Relaxed structures: Al6As2PSb3

The amount of Se in Al6As2PSb3 was varied, by putting it in place of one Sb atom in cells of 72, 36 and 24 atoms. In each cell the atoms and the lattice relaxed.

Se substituting for Sb in Al6As2PSb3 (P31m), 5.56% Se, relaxed in PBEsol:
72
Lattice="12.4511 0.0025 0.0009 -6.2277 -10.7867 0 -0.001 0.0006 -13.5928" pbc="T T T"
Sb -2.083 -8.407 -11.065
Sb 2.059 -8.371 -11.066
Sb 6.243 -8.399 -11.062
Sb 0.019 -4.805 -11.066
Sb 4.127 -4.788 -11.066
Sb 8.299 -4.752 -11.065
Sb 2.087 -1.184 -11.065
Sb 10.34 -1.216 -11.065
Sb 6.245 -1.208 -11.035
Al 4.144 -9.588 -10.101
Al -2.08 -5.992 -10.098
Al 6.223 -5.986 -10.101
Al -0.002 -2.394 -10.098
Al -4.149 -9.59 -10.012
Al -0.002 -9.593 -10.048
Al 2.076 -5.993 -10.007
Al 4.155 -2.393 -10.048
Al 8.295 -2.392 -9.958
P -4.155 -9.586 -7.632
As -0.002 -9.587 -7.568
As 4.15 -9.586 -7.637
As -2.077 -5.991 -7.631
P 2.075 -5.992 -7.626
As 6.224 -5.992 -7.637
As -0.002 -2.397 -7.631
As 4.15 -2.396 -7.568
P 8.293 -2.391 -7.563
Al -2.148 -8.412 -6.933
Al 6.276 -8.417 -6.946
Al 2.089 -8.32 -6.932
Al 0.052 -4.824 -6.939
Al 4.098 -4.841 -6.932
Al 8.297 -4.743 -6.932
Al 6.271 -1.224 -6.911
Al 10.332 -1.218 -6.932
Al 2.059 -1.125 -6.933
Sb -2.099 -8.422 -4.27
Sb 2.077 -8.387 -4.269
Sb 6.246 -8.4 -4.282
Sb 0.017 -4.804 -4.279
Sb 4.15 -4.796 -4.269
Sb 8.279 -4.766 -4.27
Sb 2.092 -1.163 -4.27
Sb 10.343 -1.191 -4.27
Se 6.246 -1.209 -4.244
Al -0.002 -9.638 -3.318
Al 4.163 -9.577 -3.267
Al -2.067 -5.988 -3.275
Al 6.223 -6.008 -3.267
Al 0 -2.407 -3.275
Al 4.194 -2.37 -3.318
Al -4.162 -9.582 -3.183
Al 2.065 -5.986 -3.193
Al 8.265 -2.375 -3.237
As -0.002 -9.615 -0.857
As 4.174 -2.382 -0.857
P 8.274 -2.38 -0.86
P -4.153 -9.588 -0.813
As 4.151 -9.585 -0.813
As -2.079 -5.994 -0.817
P 2.076 -5.992 -0.819
As 6.224 -5.993 -0.813
As -0.001 -2.394 -0.817
Al -2.129 -8.428 -0.137
Al 6.279 -8.419 -0.12
Al 2.07 -8.331 -0.138
Al 0.053 -4.825 -0.133
Al 4.099 -4.818 -0.138
Al 8.294 -4.72 -0.139
Al 6.278 -1.227 -0.098
Al 10.311 -1.227 -0.139
Al 2.083 -1.133 -0.137

Se substituting for Sb in Al6As2PSb3 (P31m), 16.7% Se, relaxed in PBEsol:
24
Lattice="0.0049 7.1658 -0.0003 -6.2033 -3.5871 -0.0003 0.001 -0.0006 13.5114" pbc="T T T"
Sb -6.185 -1.208 2.545
Sb -2.093 -1.206 2.503
Sb -4.136 2.412 2.502
Al -2.073 1.192 3.503
Al 0.001 4.783 3.503
Al -4.129 4.773 3.595
P -4.141 -2.388 5.982
As -6.198 1.186 5.976
As -2.061 1.193 5.976
Al -6.151 -1.228 6.614
Al -4.131 2.45 6.606
Al -2.118 5.937 6.606
Se -6.178 -1.212 9.274
Sb -4.128 2.404 9.263
Sb -2.077 5.957 9.263
Al -6.194 1.11 10.238
Al -1.994 1.227 10.238
Al -4.193 -2.358 10.312
P -4.163 -2.376 12.667
As -2.037 1.209 12.678
As 0.004 4.744 12.678
Al -2.126 -1.229 13.337
Al -4.133 2.453 13.337
Al -6.145 -1.231 13.417
